Hexagonal Mo2SiN from first principles

Mo2SiN was built from Mo2CN (P-6m2; itself made from MoN by substitution) by replacing C by Si.

Method
Structure relaxed by PBEsol in the program GPAW. Relaxed separately: the machine-learned potential MACE-MPA-0.

Computing times, on virtual CPUs of a shared server
Method | k-points | One run
PBEsol (GPAW) | 15×15×7 | 94 s on 2 CPUs
r2SCAN (VASP) | 15×15×7 | not given
MACE-MPA-0 | n/a | under 1 s on 1 CPU
One run is the wall time to compute the 4-atom cell from scratch, at fixed geometry with those k-points, plus any analysis of its bands, orbitals and charges, which differs between methods.

The density of states is a broadened average over interpolated bands, and can be 20% or more from the value at the Fermi level itself.

Structure
The crystal is hexagonal (P-6m2). Its primitive cell in fractional coordinates:
a, b, c = 2.908, 2.908, 6.602 Å; α, β, γ = 90°, 90°, 120°
Si 0.3333 0.6667 0.5
N 0.6667 0.3333 0
Mo 0 0 0.7925
Mo 0 0 0.2075

Properties
Method | Formation energy (eV/atom) | Volume per atom (Å³) | Bulk modulus (GPa) | Density of states within 0.4 eV of E_F (states/eV per atom)
PBEsol | −0.380 | 12.09 | n/a | 0.69
MACE-MPA-0 | −0.181 | 12.28 | 209 | n/a

It has no band gap in PBEsol, and the states at the Fermi level are mainly Mo d.

Stability
At 0 K, MACE-MPA-0 finds it unstable, with imaginary vibration in a supercell of 64 atoms (down to 83i cm⁻¹).